Relaxed structures: Co2NiCu

In Co2NiCu, every Co atom was replaced by Ir or Pt. Each began in the structure of Co2NiCu, and the atoms and the lattice relaxed within its symmetry.

Co2NiCu (P-6m2), spin-polarized, relaxed in PBE (VASP):
{"group": "P-6m2", "cell": {"a": 2.498, "c": 8.271}, "sites": [["Co", "2h", "1/3", "2/3", 0.2575], ["Cu", "1a", 0, 0, 0], ["Ni", "1b", 0, 0, 0.5]]}

Ir2NiCu (P-6m2), held on the lattice of Co2NiCu, relaxed in PBE (VASP):
{"group": "P-6m2", "cell": {"a": 2.498, "c": 8.271}, "sites": [["Cu", "1a", 0, 0, 0], ["Ir", "2h", "1/3", "2/3", 0.2542], ["Ni", "1b", 0, 0, 0.5]]}
